Tetragonal W2MoSi2 from first principles

W2MoSi2 was built from Ta2MoSi2 (P4/mbm) by replacing Ta by W.

Method
r2SCAN: meta-GGA DFT, gave the structure
HSE06: hybrid DFT, relaxed for itself
PBEsol: plane-wave DFT, relaxed for itself
PET-OMat-S: machine-learned potential, relaxed for itself

Computing times, on virtual CPUs of a shared AMD EPYC server
Method | k-points | One run
r2SCAN | 5×5×8 | 65 s on 1 CPU
PBEsol | 5×5×8 | 49 s on 1 CPU
r2SCAN+SOC | 5×5×8 | 81 s on 1 CPU
HSE06 | 5×5×8 | 2 min on 4 CPUs
PET-OMat-S | n/a | under 1 s on 1 CPU
PBEsol+DMFT (w2dynamics) | 10×6×6 | not given
One run is the wall time to compute the 10-atom cell from scratch, at fixed geometry with those k-points, plus any analysis of its bands, orbitals and charges, which differs between methods. DMFT's k-points and times are for primitive cells, which can have fewer atoms, and one run covers its bands and all the iterations of its loop.

A machine-learned potential finds that this structure, once disturbed, distorts and gains at least 19 meV per atom. HSE06 tends to make a metal's bands too wide and its moments too large, so a GGA is often nearer to measurement. The density of states is a broadened average over interpolated bands, and can be 20% or more from the value at the Fermi level itself.

Structure
data_W2MoSi2
_symmetry_space_group_name_H-M 'P4/mbm'
_symmetry_Int_Tables_number 127
_cell_length_a 6.551
_cell_length_b 6.551
_cell_length_c 3.327
_cell_angle_alpha 90
_cell_angle_beta 90
_cell_angle_gamma 90
loop_
_atom_site_label
_atom_site_fract_x
_atom_site_fract_y
_atom_site_fract_z
Si1 0.1332 0.3668 0.5
Mo1 0 0 0.5
W1 0.3385 0.1615 0

Properties
Property | r2SCAN | HSE06 | PBEsol | PET-OMat-S
Formation energy (eV/atom) | −0.060 | −0.050 | −0.130 | −0.054
Volume per atom (Å³) | 14.28 | 14.15 | 14.17 | 14.57
Bulk modulus (GPa) | 260 | 268 | 258 | 225
Density of states at E_F (states/eV per atom) | 0.46 | 0.37 | 0.51 | n/a
Shear modulus (GPa) | 103 | 105 | 97 | 79
Debye temperature from elasticity (K) | 401 | 404 | 390 | 355

It has no band gap in r2SCAN, and the states at the Fermi level are mainly W d and Mo d. It has none in HSE06 either. With 6×6×11 k-points in place of 5×5×8, r2SCAN gives a density of states at E_F of 0.51 states/eV per atom. Dynamical mean-field theory (PBEsol+DMFT in w2dynamics; U = 3.2 eV and J = 0.53 eV on Mo d) describes the paramagnet at 600 K. Such results depend on U and J. The paramagnet is a Fermi liquid. It has a mass enhancement of 1.1 and no large unscreened d moment.

Stability
At 0 K, PBEsol finds no imaginary vibration at the zone centre, though PET-OMat-S finds it unstable, with imaginary vibration in a supercell of 20 atoms (down to 72i cm⁻¹).